Relaxed structures: Zn6S3Se2Te

Biaxial strain was applied to Zn6S3Se2Te in the (0001) plane. Positive strain is tensile. Indices refer to the conventional cell of the ordered crystal (P3m1). The atoms and the rest of the lattice relaxed, so that the only stress is the imposed one.

Zn6S3Se2Te (P3m1), relaxed in HSE06 (our DFT code):
{"group": "P3m1", "cell": {"a": 3.984, "c": 19.606}, "sites": [["S", "1a", 0, 0, 0.9668], ["S", "1c", "2/3", "1/3", 0.1234], ["S", "1c", "2/3", "1/3", 0.4495], ["Se", "1a", 0, 0, 0.2856], ["Se", "1c", "2/3", "1/3", 0.803], ["Te", "1a", 0, 0, 0.6211], ["Zn", "1a", 0, 0, 0.1593], ["Zn", "1a", 0, 0, 0.4855], ["Zn", "1a", 0, 0, 0.8468], ["Zn", "1c", "2/3", "1/3", 0.0031], ["Zn", "1c", "2/3", "1/3", 0.3295], ["Zn", "1c", "2/3", "1/3", 0.6781]]}

Zn6S3Se2Te (P3m1), relaxed in HSEsol+SOC (our DFT code):
{"group": "P3m1", "cell": {"a": 3.936, "c": 19.387}, "sites": [["S", "1a", 0, 0, 0.9669], ["S", "1c", "2/3", "1/3", 0.1235], ["S", "1c", "2/3", "1/3", 0.4495], ["Se", "1a", 0, 0, 0.2855], ["Se", "1c", "2/3", "1/3", 0.803], ["Te", "1a", 0, 0, 0.6208], ["Zn", "1a", 0, 0, 0.1593], ["Zn", "1a", 0, 0, 0.4854], ["Zn", "1a", 0, 0, 0.8469], ["Zn", "1c", "2/3", "1/3", 0.0031], ["Zn", "1c", "2/3", "1/3", 0.3295], ["Zn", "1c", "2/3", "1/3", 0.6783]]}

Zn6S3Se2Te (P3m1), -0.75% biaxial strain in the (0001) plane, relaxed in HSE06 (our DFT code):
{"group": "P3m1", "cell": {"a": 3.954, "c": 19.692}, "sites": [["S", "1a", 0, 0, 0.9665], ["S", "1c", "2/3", "1/3", 0.1231], ["S", "1c", "2/3", "1/3", 0.4492], ["Se", "1a", 0, 0, 0.2853], ["Se", "1c", "2/3", "1/3", 0.8027], ["Te", "1a", 0, 0, 0.6206], ["Zn", "1a", 0, 0, 0.1596], ["Zn", "1a", 0, 0, 0.4859], ["Zn", "1a", 0, 0, 0.8471], ["Zn", "1c", "2/3", "1/3", 0.0034], ["Zn", "1c", "2/3", "1/3", 0.3298], ["Zn", "1c", "2/3", "1/3", 0.6785]]}

Zn6S3Se2Te (P3m1), -0.75% biaxial strain in the (0001) plane, relaxed in PBEsol (our DFT code):
{"group": "P3m1", "cell": {"a": 3.902, "c": 19.476}, "sites": [["S", "1a", 0, 0, 0.9666], ["S", "1c", "2/3", "1/3", 0.1231], ["S", "1c", "2/3", "1/3", 0.4492], ["Se", "1a", 0, 0, 0.285], ["Se", "1c", "2/3", "1/3", 0.8026], ["Te", "1a", 0, 0, 0.6202], ["Zn", "1a", 0, 0, 0.1595], ["Zn", "1a", 0, 0, 0.4858], ["Zn", "1a", 0, 0, 0.8475], ["Zn", "1c", "2/3", "1/3", 0.0034], ["Zn", "1c", "2/3", "1/3", 0.3301], ["Zn", "1c", "2/3", "1/3", 0.6788]]}

Zn6S3Se2Te (P3m1), -0.75% biaxial strain in the (0001) plane, relaxed in r2SCAN (our DFT code):
{"group": "P3m1", "cell": {"a": 3.929, "c": 19.586}, "sites": [["S", "1a", 0, 0, 0.9664], ["S", "1c", "2/3", "1/3", 0.1231], ["S", "1c", "2/3", "1/3", 0.4491], ["Se", "1a", 0, 0, 0.2852], ["Se", "1c", "2/3", "1/3", 0.8026], ["Te", "1a", 0, 0, 0.6206], ["Zn", "1a", 0, 0, 0.1596], ["Zn", "1a", 0, 0, 0.4859], ["Zn", "1a", 0, 0, 0.8472], ["Zn", "1c", "2/3", "1/3", 0.0034], ["Zn", "1c", "2/3", "1/3", 0.3299], ["Zn", "1c", "2/3", "1/3", 0.6786]]}

Zn6S3Se2Te (P3m1), -0.75% biaxial strain in the (0001) plane, relaxed in LDA (CP2K):
{"group": "P3m1", "cell": {"a": 3.869, "c": 19.33}, "sites": [["S", "1a", 0, 0, 0.9668], ["S", "1c", "2/3", "1/3", 0.1231], ["S", "1c", "2/3", "1/3", 0.449], ["Se", "1a", 0, 0, 0.2849], ["Se", "1c", "2/3", "1/3", 0.8027], ["Te", "1a", 0, 0, 0.6201], ["Zn", "1a", 0, 0, 0.1594], ["Zn", "1a", 0, 0, 0.4855], ["Zn", "1a", 0, 0, 0.8477], ["Zn", "1c", "2/3", "1/3", 0.0035], ["Zn", "1c", "2/3", "1/3", 0.33], ["Zn", "1c", "2/3", "1/3", 0.6789]]}

Zn6S3Se2Te (P3m1), +0.75% biaxial strain in the (0001) plane, relaxed in HSE06 (our DFT code):
{"group": "P3m1", "cell": {"a": 4.014, "c": 19.52}, "sites": [["S", "1a", 0, 0, 0.9671], ["S", "1c", "2/3", "1/3", 0.1237], ["S", "1c", "2/3", "1/3", 0.4498], ["Se", "1a", 0, 0, 0.286], ["Se", "1c", "2/3", "1/3", 0.8033], ["Te", "1a", 0, 0, 0.6215], ["Zn", "1a", 0, 0, 0.159], ["Zn", "1a", 0, 0, 0.4852], ["Zn", "1a", 0, 0, 0.8464], ["Zn", "1c", "2/3", "1/3", 0.0029], ["Zn", "1c", "2/3", "1/3", 0.3291], ["Zn", "1c", "2/3", "1/3", 0.6777]]}

Zn6S3Se2Te (P3m1), +0.75% biaxial strain in the (0001) plane, relaxed in PBEsol (our DFT code):
{"group": "P3m1", "cell": {"a": 3.961, "c": 19.301}, "sites": [["S", "1a", 0, 0, 0.9672], ["S", "1c", "2/3", "1/3", 0.1237], ["S", "1c", "2/3", "1/3", 0.4498], ["Se", "1a", 0, 0, 0.2858], ["Se", "1c", "2/3", "1/3", 0.8033], ["Te", "1a", 0, 0, 0.6211], ["Zn", "1a", 0, 0, 0.1588], ["Zn", "1a", 0, 0, 0.4851], ["Zn", "1a", 0, 0, 0.8467], ["Zn", "1c", "2/3", "1/3", 0.0029], ["Zn", "1c", "2/3", "1/3", 0.3293], ["Zn", "1c", "2/3", "1/3", 0.6779]]}

Zn6S3Se2Te (P3m1), +0.75% biaxial strain in the (0001) plane, relaxed in r2SCAN (our DFT code):
{"group": "P3m1", "cell": {"a": 3.989, "c": 19.419}, "sites": [["S", "1a", 0, 0, 0.967], ["S", "1c", "2/3", "1/3", 0.1237], ["S", "1c", "2/3", "1/3", 0.4497], ["Se", "1a", 0, 0, 0.2858], ["Se", "1c", "2/3", "1/3", 0.8033], ["Te", "1a", 0, 0, 0.6214], ["Zn", "1a", 0, 0, 0.159], ["Zn", "1a", 0, 0, 0.4853], ["Zn", "1a", 0, 0, 0.8465], ["Zn", "1c", "2/3", "1/3", 0.0029], ["Zn", "1c", "2/3", "1/3", 0.3292], ["Zn", "1c", "2/3", "1/3", 0.6778]]}

Zn6S3Se2Te (P3m1), +0.75% biaxial strain in the (0001) plane, relaxed in LDA (CP2K):
{"group": "P3m1", "cell": {"a": 3.927, "c": 19.155}, "sites": [["S", "1a", 0, 0, 0.9674], ["S", "1c", "2/3", "1/3", 0.1237], ["S", "1c", "2/3", "1/3", 0.4496], ["Se", "1a", 0, 0, 0.2856], ["Se", "1c", "2/3", "1/3", 0.8035], ["Te", "1a", 0, 0, 0.621], ["Zn", "1a", 0, 0, 0.1587], ["Zn", "1a", 0, 0, 0.4849], ["Zn", "1a", 0, 0, 0.847], ["Zn", "1c", "2/3", "1/3", 0.0029], ["Zn", "1c", "2/3", "1/3", 0.3292], ["Zn", "1c", "2/3", "1/3", 0.6782]]}

Zn6S3Se2Te (P3m1), +1.5% biaxial strain in the (0001) plane, relaxed in HSE06 (our DFT code):
{"group": "P3m1", "cell": {"a": 4.044, "c": 19.436}, "sites": [["S", "1a", 0, 0, 0.9674], ["S", "1c", "2/3", "1/3", 0.124], ["S", "1c", "2/3", "1/3", 0.45], ["Se", "1a", 0, 0, 0.2863], ["Se", "1c", "2/3", "1/3", 0.8037], ["Te", "1a", 0, 0, 0.6219], ["Zn", "1a", 0, 0, 0.1587], ["Zn", "1a", 0, 0, 0.485], ["Zn", "1a", 0, 0, 0.8461], ["Zn", "1c", "2/3", "1/3", 0.0027], ["Zn", "1c", "2/3", "1/3", 0.3288], ["Zn", "1c", "2/3", "1/3", 0.6772]]}

Zn6S3Se2Te (P3m1), +1.5% biaxial strain in the (0001) plane, relaxed in PBEsol (our DFT code):
{"group": "P3m1", "cell": {"a": 3.991, "c": 19.215}, "sites": [["S", "1a", 0, 0, 0.9675], ["S", "1c", "2/3", "1/3", 0.124], ["S", "1c", "2/3", "1/3", 0.4501], ["Se", "1a", 0, 0, 0.2861], ["Se", "1c", "2/3", "1/3", 0.8037], ["Te", "1a", 0, 0, 0.6215], ["Zn", "1a", 0, 0, 0.1585], ["Zn", "1a", 0, 0, 0.4848], ["Zn", "1a", 0, 0, 0.8464], ["Zn", "1c", "2/3", "1/3", 0.0026], ["Zn", "1c", "2/3", "1/3", 0.329], ["Zn", "1c", "2/3", "1/3", 0.6775]]}

Zn6S3Se2Te (P3m1), +1.5% biaxial strain in the (0001) plane, relaxed in r2SCAN (our DFT code):
{"group": "P3m1", "cell": {"a": 4.018, "c": 19.337}, "sites": [["S", "1a", 0, 0, 0.9673], ["S", "1c", "2/3", "1/3", 0.1239], ["S", "1c", "2/3", "1/3", 0.4499], ["Se", "1a", 0, 0, 0.2862], ["Se", "1c", "2/3", "1/3", 0.8036], ["Te", "1a", 0, 0, 0.6218], ["Zn", "1a", 0, 0, 0.1587], ["Zn", "1a", 0, 0, 0.485], ["Zn", "1a", 0, 0, 0.8462], ["Zn", "1c", "2/3", "1/3", 0.0027], ["Zn", "1c", "2/3", "1/3", 0.3289], ["Zn", "1c", "2/3", "1/3", 0.6774]]}

Zn6S3Se2Te (P3m1), +1.5% biaxial strain in the (0001) plane, relaxed in HSEsol+SOC (our DFT code):
{"group": "P3m1", "cell": {"a": 3.995, "c": 19.213}, "sites": [["S", "1a", 0, 0, 0.9675], ["S", "1c", "2/3", "1/3", 0.1241], ["S", "1c", "2/3", "1/3", 0.4501], ["Se", "1a", 0, 0, 0.2862], ["Se", "1c", "2/3", "1/3", 0.8037], ["Te", "1a", 0, 0, 0.6217], ["Zn", "1a", 0, 0, 0.1586], ["Zn", "1a", 0, 0, 0.4848], ["Zn", "1a", 0, 0, 0.8462], ["Zn", "1c", "2/3", "1/3", 0.0026], ["Zn", "1c", "2/3", "1/3", 0.3288], ["Zn", "1c", "2/3", "1/3", 0.6774]]}

Zn6S3Se2Te (P3m1), +1.5% biaxial strain in the (0001) plane, relaxed in LDA (CP2K):
{"group": "P3m1", "cell": {"a": 3.957, "c": 19.069}, "sites": [["S", "1a", 0, 0, 0.9677], ["S", "1c", "2/3", "1/3", 0.124], ["S", "1c", "2/3", "1/3", 0.4499], ["Se", "1a", 0, 0, 0.2859], ["Se", "1c", "2/3", "1/3", 0.8039], ["Te", "1a", 0, 0, 0.6214], ["Zn", "1a", 0, 0, 0.1584], ["Zn", "1a", 0, 0, 0.4846], ["Zn", "1a", 0, 0, 0.8466], ["Zn", "1c", "2/3", "1/3", 0.0026], ["Zn", "1c", "2/3", "1/3", 0.3288], ["Zn", "1c", "2/3", "1/3", 0.6777]]}

Zn6S3Se2Te (P3m1), +1.5% biaxial strain in the (0001) plane, other dimensions held, relaxed in HSE06 (our DFT code):
{"group": "P3m1", "cell": {"a": 4.044, "c": 19.606}, "sites": [["S", "1a", 0, 0, 0.967], ["S", "1c", "2/3", "1/3", 0.1237], ["S", "1c", "2/3", "1/3", 0.4498], ["Se", "1a", 0, 0, 0.2861], ["Se", "1c", "2/3", "1/3", 0.8034], ["Te", "1a", 0, 0, 0.6218], ["Zn", "1a", 0, 0, 0.159], ["Zn", "1a", 0, 0, 0.4853], ["Zn", "1a", 0, 0, 0.8463], ["Zn", "1c", "2/3", "1/3", 0.0029], ["Zn", "1c", "2/3", "1/3", 0.3291], ["Zn", "1c", "2/3", "1/3", 0.6774]]}

Zn6S3Se2Te (P3m1), +1.5% biaxial strain in the (0001) plane, other dimensions held, relaxed in PBEsol (our DFT code):
{"group": "P3m1", "cell": {"a": 3.991, "c": 19.388}, "sites": [["S", "1a", 0, 0, 0.9671], ["S", "1c", "2/3", "1/3", 0.1237], ["S", "1c", "2/3", "1/3", 0.4498], ["Se", "1a", 0, 0, 0.2859], ["Se", "1c", "2/3", "1/3", 0.8033], ["Te", "1a", 0, 0, 0.6214], ["Zn", "1a", 0, 0, 0.1589], ["Zn", "1a", 0, 0, 0.4852], ["Zn", "1a", 0, 0, 0.8466], ["Zn", "1c", "2/3", "1/3", 0.0028], ["Zn", "1c", "2/3", "1/3", 0.3292], ["Zn", "1c", "2/3", "1/3", 0.6777]]}

Zn6S3Se2Te (P3m1), +1.5% biaxial strain in the (0001) plane, other dimensions held, relaxed in r2SCAN (our DFT code):
{"group": "P3m1", "cell": {"a": 4.018, "c": 19.503}, "sites": [["S", "1a", 0, 0, 0.967], ["S", "1c", "2/3", "1/3", 0.1236], ["S", "1c", "2/3", "1/3", 0.4497], ["Se", "1a", 0, 0, 0.286], ["Se", "1c", "2/3", "1/3", 0.8033], ["Te", "1a", 0, 0, 0.6217], ["Zn", "1a", 0, 0, 0.159], ["Zn", "1a", 0, 0, 0.4854], ["Zn", "1a", 0, 0, 0.8464], ["Zn", "1c", "2/3", "1/3", 0.0029], ["Zn", "1c", "2/3", "1/3", 0.3291], ["Zn", "1c", "2/3", "1/3", 0.6776]]}

Zn6S3Se2Te (P3m1), +1.5% biaxial strain in the (0001) plane, other dimensions held, relaxed in LDA (CP2K):
{"group": "P3m1", "cell": {"a": 3.957, "c": 19.242}, "sites": [["S", "1a", 0, 0, 0.9673], ["S", "1c", "2/3", "1/3", 0.1237], ["S", "1c", "2/3", "1/3", 0.4496], ["Se", "1a", 0, 0, 0.2857], ["Se", "1c", "2/3", "1/3", 0.8035], ["Te", "1a", 0, 0, 0.6213], ["Zn", "1a", 0, 0, 0.1587], ["Zn", "1a", 0, 0, 0.485], ["Zn", "1a", 0, 0, 0.8468], ["Zn", "1c", "2/3", "1/3", 0.0029], ["Zn", "1c", "2/3", "1/3", 0.3291], ["Zn", "1c", "2/3", "1/3", 0.678]]}
